Relaxed structures: TaVWSi6

Films of TaVWSi6 with (110) faces were cut to different thicknesses. Each has the bulk's composition, and bare surfaces. The in-plane lattice was held at the bulk's, and all atoms relaxed.

The (110) surface of TaVWSi6 (I4mm), 4.5 Å film, relaxed in PBEsol (VASP):
18
Lattice="4.5132 0 0 -2.2566 11.8778 0 0 0 15.2566" pbc="T T F"
Si 2.257 10.382 6.347
Si 2.257 2.68 6.407
Si 2.257 5.303 6.369
Si 0 1.575 6.46
Si 0 6.575 6.51
Si 0 9.128 6.523
W 2.257 7.854 6.558
V 0 4.029 6.825
Ta 0 11.862 6.764
V 2.257 4.029 8.432
Ta 2.257 11.862 8.493
Si 2.257 6.575 8.747
W 0 7.854 8.698
Si 2.257 9.128 8.734
Si 2.257 1.575 8.797
Si 0 2.68 8.849
Si 0 5.303 8.888
Si 0 10.382 8.91

The (110) surface of TaVWSi6 (I4mm), 6.8 Å film, relaxed in PBEsol (VASP):
27
Lattice="4.5132 0 0 -2.2566 11.8778 0 0 0 17.5132" pbc="T T F"
Si 2.257 10.503 6.438
Ta 2.257 0.017 6.498
Si 0 1.416 6.507
Si 2.257 5.22 6.535
Si 0 6.575 6.477
Si 0 9.147 6.452
Si 2.257 2.768 6.573
V 0 3.988 6.624
W 2.257 7.875 6.642
Ta 0 0.009 8.757
Si 2.257 1.361 8.757
Si 0 2.738 8.757
V 2.257 3.987 8.757
Si 0 5.232 8.757
Si 2.257 6.559 8.757
W 0 7.878 8.757
Si 2.257 9.194 8.757
Si 0 10.556 8.757
Si 2.257 2.768 10.94
V 0 3.988 10.889
W 2.257 7.875 10.871
Ta 2.257 0.017 11.015
Si 0 1.416 11.006
Si 2.257 5.22 10.979
Si 0 6.575 11.036
Si 0 9.147 11.061
Si 2.257 10.503 11.075

The (110) surface of TaVWSi6 (I4mm), 9.0 Å film, relaxed in PBEsol (VASP):
36
Lattice="4.5132 0 0 -2.2566 11.8778 0 0 0 19.7698" pbc="T T F"
Si 2.257 10.496 6.374
Ta 2.257 0.021 6.457
Si 0 1.45 6.504
Si 2.257 5.208 6.537
Si 0 6.581 6.51
Si 0 9.132 6.455
Si 2.257 2.784 6.573
V 0 3.998 6.617
W 2.257 7.861 6.627
Ta 0 0.007 8.719
Si 2.257 1.386 8.734
Si 2.257 9.202 8.739
Si 0 10.541 8.703
Si 0 2.724 8.768
V 2.257 3.985 8.78
Si 0 5.226 8.762
Si 2.257 6.542 8.764
W 0 7.879 8.776
Si 0 1.386 11.036
Si 2.257 2.724 11.002
V 0 3.985 10.99
Si 2.257 5.226 11.007
Si 0 6.542 11.006
W 2.257 7.879 10.994
Si 0 9.202 11.031
Ta 2.257 0.007 11.051
Si 2.257 10.541 11.067
W 0 7.861 13.143
Si 0 2.784 13.197
V 2.257 3.998 13.153
Si 0 5.208 13.233
Ta 0 0.021 13.313
Si 2.257 1.45 13.266
Si 2.257 6.581 13.259
Si 2.257 9.132 13.315
Si 0 10.496 13.395
